Relaxed structures: Cd2SeTe

The amount of Sb in Cd2SeTe was varied, by putting it in place of one Se atom in cells of 32 and 16 atoms. In each cell the atoms and the lattice relaxed.

Sb substituting for Se in Cd2SeTe (P-4m2), 12.5% Sb, spin-polarized, relaxed in PBEsol (Quantum ESPRESSO):
{"group": "I-42m", "cell": {"a": 12.692, "c": 12.505}, "sites": [["Cd", "8i", 0.1221, 0.1221, 0.8803], ["Cd", "8i", 0.1319, 0.1319, 0.3879], ["Cd", "16j", 0.1244, 0.3752, 0.116], ["Sb", "2b", 0, 0, 0.5], ["Se", "2a", 0, 0, 0], ["Se", "4c", 0, 0.5, 0], ["Se", "8i", 0.244, 0.244, 0.001], ["Te", "16j", 0.0012, 0.2506, 0.2515]]}

Sb substituting for Se in Cd2SeTe (P-4m2), 25% Sb, relaxed in PBEsol (Quantum ESPRESSO):
{"group": "I-4m2", "cell": {"a": 9.035, "c": 12.471}, "sites": [["Cd", "8i", 0, 0.2409, 0.1355], ["Cd", "8i", 0, 0.2524, 0.6317], ["Sb", "2c", 0, 0.5, 0.25], ["Se", "2d", 0, 0.5, 0.75], ["Se", "4e", 0, 0, 0.2547], ["Te", "8g", 0.2479, 0.2479, 0]]}
